Relaxed structures: BaSrNCl

Films of BaSrNCl with (11-20) faces were cut to different thicknesses. Each has the bulk's composition, and bare surfaces. Indices refer to the conventional cell of the ordered crystal (R3m). The in-plane lattice was held at the bulk's, and all atoms relaxed.

BaSrNCl (R3m), relaxed in HSE06:
{"group": "R3m", "cell": {"a": 3.978, "c": 22.126}, "sites": [["Ba", "3a", 0, 0, 0.0007], ["Cl", "3a", 0, 0, 0.2215], ["N", "3a", 0, 0, 0.7325], ["Sr", "3a", 0, 0, 0.4609]]}

BaSrNCl (R3m), relaxed in PBEsol:
{"group": "R3m", "cell": {"a": 3.93, "c": 21.906}, "sites": [["Ba", "3a", 0, 0, 0.0001], ["Cl", "3a", 0, 0, 0.7787], ["N", "3a", 0, 0, 0.2674], ["Sr", "3a", 0, 0, 0.5384]]}

BaSrNCl (R3m), relaxed in r2SCAN+D4+SOC:
{"group": "R3m", "cell": {"a": 3.966, "c": 22.056}, "sites": [["Ba", "3a", 0, 0, 0], ["Cl", "3a", 0, 0, 0.7787], ["N", "3a", 0, 0, 0.2671], ["Sr", "3a", 0, 0, 0.5387]]}

The (11-20) surface of BaSrNCl (R3m), 3.9 Å film, relaxed in HSE06:
8
Lattice="7.7241 -0.0049 0 -2.0447 6.58 0 0 0 14.9652" pbc="T T F"
Cl 2.082 1.425 6.395
Ba -1.163 3.902 6.457
Sr 2.696 6.479 6.72
N 4.645 5.191 7.385
N 5.667 1.901 7.58
Sr 3.718 3.189 8.245
Ba -0.141 0.612 8.509
Cl 1.06 4.715 8.57

The (11-20) surface of BaSrNCl (R3m), 3.9 Å film, relaxed in PBEsol:
8
Lattice="7.6465 -0.0001 0 -2.0201 6.5009 0 0 0 14.9652" pbc="T T F"
Cl 2.049 1.428 6.435
Ba -1.129 3.851 6.45
Sr 2.662 6.394 6.703
N 4.605 5.128 7.392
N 5.615 1.877 7.573
Sr 3.672 3.144 8.262
Ba -0.119 0.601 8.515
Cl 1.039 4.679 8.53

The (11-20) surface of BaSrNCl (R3m), 3.9 Å film, relaxed in r2SCAN:
8
Lattice="7.7236 -0.0054 0 -2.0449 6.5807 0 0 0 14.9652" pbc="T T F"
Cl 2.072 1.445 6.397
Ba -1.146 3.893 6.445
Sr 2.687 6.475 6.711
N 4.646 5.186 7.384
N 5.668 1.896 7.582
Sr 3.709 3.184 8.255
Ba -0.124 0.602 8.52
Cl 1.05 4.736 8.569

The (11-20) surface of BaSrNCl (R3m), 3.9 Å film, relaxed in r2SCAN+D4+SOC:
8
Lattice="7.7004 -0.0047 0 -2.0382 6.5591 0 0 0 14.9652" pbc="T T F"
Cl 2.059 1.453 6.393
Ba -1.137 3.873 6.44
Sr 2.679 6.451 6.704
N 4.634 5.166 7.382
N 5.653 1.886 7.583
Sr 3.698 3.172 8.261
Ba -0.118 0.594 8.525
Cl 1.04 4.733 8.572

The (11-20) surface of BaSrNCl (R3m), 7.9 Å film, relaxed in HSE06:
16
Lattice="7.7241 -0.0049 0 -2.0447 6.58 0 0 0 18.8957" pbc="T T F"
Cl 2.15 1.56 6.255
Ba 6.423 3.7 6.263
Sr 4.832 -0.004 6.535
N 4.626 5.104 7.119
N 5.671 1.87 7.806
Cl 0.996 4.977 8.247
Sr 3.65 3.254 8.312
Ba -0.015 0.368 8.443
Ba -1.037 3.658 10.453
Cl 2.019 1.687 10.648
Sr 2.627 6.544 10.584
N 4.649 5.16 11.09
N 5.648 1.814 11.777
Sr 3.809 3.286 12.36
Ba 7.445 0.41 12.633
Cl 1.127 4.85 12.64

The (11-20) surface of BaSrNCl (R3m), 7.9 Å film, relaxed in PBEsol:
16
Lattice="7.6465 -0.0001 0 -2.0201 6.5009 0 0 0 18.8957" pbc="T T F"
Ba 6.369 3.648 6.313
Cl 2.123 1.556 6.373
Sr 4.784 0.003 6.56
N 4.586 5.045 7.187
N 5.612 1.846 7.864
Cl 0.985 4.918 8.22
Sr 3.6 3.222 8.39
Ba 0.003 0.362 8.51
Ba -1.007 3.613 10.386
Sr 2.589 6.473 10.505
Cl 1.995 1.668 10.676
N 4.602 5.096 11.032
N 5.596 1.795 11.709
Sr 3.774 3.253 12.336
Cl 1.113 4.807 12.523
Ba 7.379 0.398 12.583

The (11-20) surface of BaSrNCl (R3m), 7.9 Å film, relaxed in r2SCAN:
16
Lattice="7.7236 -0.0054 0 -2.0449 6.5807 0 0 0 18.8957" pbc="T T F"
Cl 2.136 1.579 6.306
Ba 6.438 3.682 6.274
Sr 4.829 0.003 6.535
N 4.628 5.099 7.118
N 5.665 1.863 7.851
Cl 0.999 4.991 8.244
Sr 3.639 3.267 8.346
Ba -0.004 0.346 8.477
Ba -1.026 3.636 10.418
Sr 2.616 6.558 10.55
Cl 2.021 1.7 10.652
N 4.643 5.153 11.045
N 5.65 1.809 11.777
Sr 3.806 3.294 12.361
Ba 7.461 0.392 12.622
Cl 1.113 4.869 12.59

The (11-20) surface of BaSrNCl (R3m), 7.9 Å film, relaxed in r2SCAN+D4+SOC:
16
Lattice="7.7004 -0.0047 0 -2.0382 6.5591 0 0 0 18.8957" pbc="T T F"
Cl 2.123 1.584 6.32
Ba 6.423 3.662 6.28
Sr 4.814 0.005 6.537
N 4.616 5.081 7.12
N 5.648 1.853 7.868
Cl 0.994 4.979 8.246
Sr 3.627 3.263 8.361
Ba 0.001 0.338 8.487
Ba -1.018 3.617 10.409
Sr 2.608 6.542 10.535
Cl 2.014 1.699 10.65
N 4.629 5.132 11.028
N 5.635 1.802 11.776
Sr 3.795 3.285 12.359
Ba 7.442 0.382 12.616
Cl 1.104 4.864 12.576

The (11-20) surface of BaSrNCl (R3m), 11.8 Å film, relaxed in HSE06:
24
Lattice="7.7241 -0.0049 0 -2.0447 6.58 0 0 0 22.8262" pbc="T T F"
Cl 2.235 1.641 6.215
Ba 6.316 3.581 6.246
Sr 4.795 0.05 6.6
N 4.627 5.115 6.982
N 5.644 1.835 8.084
Cl 0.918 4.965 8.184
Ba 0.108 0.25 8.346
Sr 3.62 3.448 8.441
Ba 6.644 3.384 10.332
Sr 4.772 0.169 10.42
Cl 2.058 1.775 10.536
N 4.626 5.028 10.683
N 5.648 1.738 12.143
Cl 1.035 5.065 12.29
Sr 3.75 3.459 12.406
Ba 7.666 0.094 12.494
Sr 4.642 0.158 14.385
Ba -0.914 3.54 14.48
Cl 1.94 1.675 14.642
N 4.622 5.125 14.742
N 5.649 1.825 15.844
Sr 3.773 3.34 16.226
Ba 7.338 0.291 16.58
Cl 1.212 4.931 16.611

The (11-20) surface of BaSrNCl (R3m), 11.8 Å film, relaxed in PBEsol:
24
Lattice="7.6465 -0.0001 0 -2.0201 6.5009 0 0 0 22.8262" pbc="T T F"
Cl 2.19 1.634 6.35
Ba 6.294 3.535 6.328
Sr 4.749 0.047 6.634
N 4.589 5.052 7.076
N 5.585 1.812 8.118
Cl 0.913 4.916 8.214
Ba 0.118 0.252 8.435
Sr 3.559 3.386 8.488
Ba 6.588 3.361 10.332
Sr 4.708 0.166 10.408
Cl 2.038 1.759 10.587
N 4.583 4.981 10.717
N 5.593 1.73 12.109
Cl 1.028 5.009 12.24
Sr 3.698 3.417 12.418
Ba 7.598 0.111 12.494
Sr 4.569 0.136 14.339
Ba -0.893 3.503 14.391
Cl 1.923 1.666 14.612
N 4.575 5.062 14.708
N 5.599 1.802 15.75
Sr 3.739 3.297 16.193
Ba 7.304 0.284 16.498
Cl 1.18 4.885 16.476

The (11-20) surface of BaSrNCl (R3m), 11.8 Å film, relaxed in r2SCAN:
24
Lattice="7.7236 -0.0054 0 -2.0449 6.5807 0 0 0 22.8262" pbc="T T F"
Cl 2.214 1.659 6.267
Ba 6.346 3.573 6.256
Sr 4.794 0.049 6.59
N 4.632 5.11 6.983
N 5.635 1.824 8.097
Cl 0.928 4.981 8.208
Ba 0.113 0.241 8.376
Sr 3.609 3.442 8.446
Ba 6.651 3.381 10.331
Sr 4.756 0.172 10.408
Cl 2.058 1.783 10.55
N 4.62 5.028 10.676
N 5.642 1.738 12.15
Cl 1.036 5.073 12.276
Sr 3.734 3.462 12.418
Ba 7.674 0.09 12.495
Sr 4.632 0.152 14.38
Ba -0.91 3.531 14.45
Cl 1.951 1.691 14.619
N 4.613 5.114 14.729
N 5.655 1.819 15.843
Sr 3.771 3.339 16.236
Ba 7.369 0.282 16.57
Cl 1.191 4.95 16.559

The (11-20) surface of BaSrNCl (R3m), 11.8 Å film, relaxed in r2SCAN+D4+SOC:
24
Lattice="7.7004 -0.0047 0 -2.0382 6.5591 0 0 0 22.8262" pbc="T T F"
Cl 2.197 1.661 6.287
Ba 6.337 3.557 6.269
Sr 4.78 0.049 6.596
N 4.621 5.092 6.992
N 5.617 1.815 8.11
Cl 0.928 4.97 8.224
Ba 0.114 0.237 8.393
Sr 3.598 3.432 8.458
Ba 6.634 3.369 10.334
Sr 4.739 0.173 10.406
Cl 2.051 1.779 10.557
N 4.606 5.012 10.675
N 5.625 1.733 12.152
Cl 1.032 5.058 12.269
Sr 3.719 3.453 12.421
Ba 7.654 0.089 12.492
Sr 4.617 0.152 14.368
Ba -0.906 3.516 14.433
Cl 1.947 1.69 14.602
N 4.598 5.095 14.717
N 5.64 1.812 15.835
Sr 3.76 3.328 16.23
Cl 1.178 4.941 16.539
Ba 7.356 0.277 16.557

The (11-20) surface of BaSrNCl (R3m), 15.7 Å film, relaxed in HSE06:
32
Lattice="7.7241 -0.0049 0 -2.0447 6.58 0 0 0 26.7567" pbc="T T F"
Cl 2.244 1.652 6.175
Ba 6.286 3.579 6.215
Sr 4.772 0.064 6.604
N 4.616 5.127 6.928
N 5.635 1.843 8.113
Cl 0.895 4.963 8.175
Ba 0.109 0.246 8.301
Sr 3.61 3.486 8.432
Ba 6.631 3.358 10.308
Sr 4.776 0.196 10.432
Cl 2.069 1.783 10.471
N 4.623 5.028 10.588
N 5.67 1.73 12.261
Cl 1.016 5.086 12.284
Ba 0.02 0.005 12.418
Sr 3.692 3.516 12.412
Sr 4.715 0.226 14.345
Ba -1.002 3.295 14.339
Cl 2.039 1.796 14.472
N 4.648 5.02 14.496
N 5.646 1.738 16.168
Sr 3.754 3.486 16.324
Cl 1.047 5.073 16.285
Ba 7.654 0.068 16.449
Sr 4.632 0.196 18.325
Ba -0.913 3.536 18.456
Cl 1.917 1.673 18.582
N 4.612 5.133 18.644
N 5.638 1.837 19.829
Sr 3.75 3.354 20.153
Ba 7.308 0.289 20.542
Cl 1.222 4.942 20.581

The (11-20) surface of BaSrNCl (R3m), 15.7 Å film, relaxed in PBEsol:
32
Lattice="7.6465 -0.0001 0 -2.0201 6.5009 0 0 0 26.7567" pbc="T T F"
Cl 2.196 1.648 6.337
Ba 6.278 3.53 6.326
Sr 4.727 0.062 6.657
N 4.58 5.063 7.037
N 5.579 1.821 8.165
Cl 0.894 4.918 8.24
Ba 0.119 0.242 8.411
Sr 3.552 3.422 8.489
Ba 6.577 3.326 10.345
Sr 4.708 0.189 10.447
Cl 2.05 1.767 10.541
N 4.583 4.977 10.642
N 5.606 1.715 12.256
Cl 1.008 5.03 12.281
Ba 0.03 0.018 12.445
Sr 3.636 3.473 12.433
Sr 4.646 0.222 14.323
Ba -0.98 3.268 14.311
Cl 2.018 1.78 14.476
N 4.596 4.966 14.501
N 5.593 1.727 16.114
Cl 1.04 5.018 16.216
Sr 3.698 3.44 16.31
Ba 7.587 0.075 16.412
Sr 4.562 0.171 18.267
Ba -0.891 3.493 18.346
Cl 1.904 1.667 18.516
N 4.569 5.072 18.592
N 5.59 1.813 19.72
Sr 3.717 3.312 20.099
Ba 7.288 0.279 20.431
Cl 1.186 4.899 20.42

The (11-20) surface of BaSrNCl (R3m), 15.7 Å film, relaxed in r2SCAN:
32
Lattice="7.7236 -0.0054 0 -2.0449 6.5807 0 0 0 26.7567" pbc="T T F"
Cl 2.221 1.671 6.23
Ba 6.328 3.572 6.227
Sr 4.774 0.063 6.59
N 4.624 5.12 6.925
N 5.628 1.832 8.119
Cl 0.911 4.983 8.206
Ba 0.113 0.235 8.331
Sr 3.603 3.475 8.428
Ba 6.64 3.353 10.313
Sr 4.757 0.194 10.418
Cl 2.069 1.792 10.486
N 4.619 5.029 10.582
N 5.657 1.727 12.259
Cl 1.015 5.091 12.286
Ba 0.023 0.007 12.421
Sr 3.678 3.516 12.415
Sr 4.701 0.225 14.341
Ba -0.999 3.298 14.335
Cl 2.038 1.8 14.47
N 4.634 5.018 14.497
N 5.642 1.738 16.175
Sr 3.734 3.484 16.339
Cl 1.046 5.082 16.27
Ba 7.663 0.063 16.444
Sr 4.625 0.185 18.329
Ba -0.909 3.526 18.426
Cl 1.933 1.693 18.551
N 4.605 5.122 18.638
N 5.647 1.83 19.832
Sr 3.751 3.353 20.167
Ba 7.351 0.282 20.529
Cl 1.199 4.961 20.527

The (11-20) surface of BaSrNCl (R3m), 15.7 Å film, relaxed in r2SCAN+D4+SOC:
32
Lattice="7.7004 -0.0047 0 -2.0382 6.5591 0 0 0 26.7567" pbc="T T F"
Ba 6.319 3.556 6.247
Cl 2.204 1.672 6.257
Sr 4.76 0.062 6.6
N 4.613 5.101 6.939
N 5.611 1.823 8.136
Cl 0.911 4.973 8.23
Ba 0.114 0.23 8.355
Sr 3.591 3.463 8.443
Ba 6.624 3.342 10.323
Sr 4.738 0.193 10.422
Cl 2.061 1.788 10.5
N 4.606 5.014 10.588
N 5.638 1.723 12.263
Cl 1.012 5.075 12.29
Ba 0.025 0.009 12.426
Sr 3.665 3.505 12.42
Sr 4.684 0.225 14.336
Ba -0.994 3.288 14.331
Cl 2.031 1.795 14.467
N 4.619 5.003 14.494
N 5.625 1.734 16.169
Sr 3.719 3.473 16.335
Cl 1.042 5.068 16.257
Ba 7.643 0.062 16.433
Sr 4.61 0.183 18.314
Ba -0.906 3.51 18.402
Cl 1.931 1.693 18.526
N 4.591 5.103 18.62
N 5.632 1.822 19.818
Sr 3.741 3.342 20.156
Ba 7.339 0.276 20.51
Cl 1.185 4.952 20.499
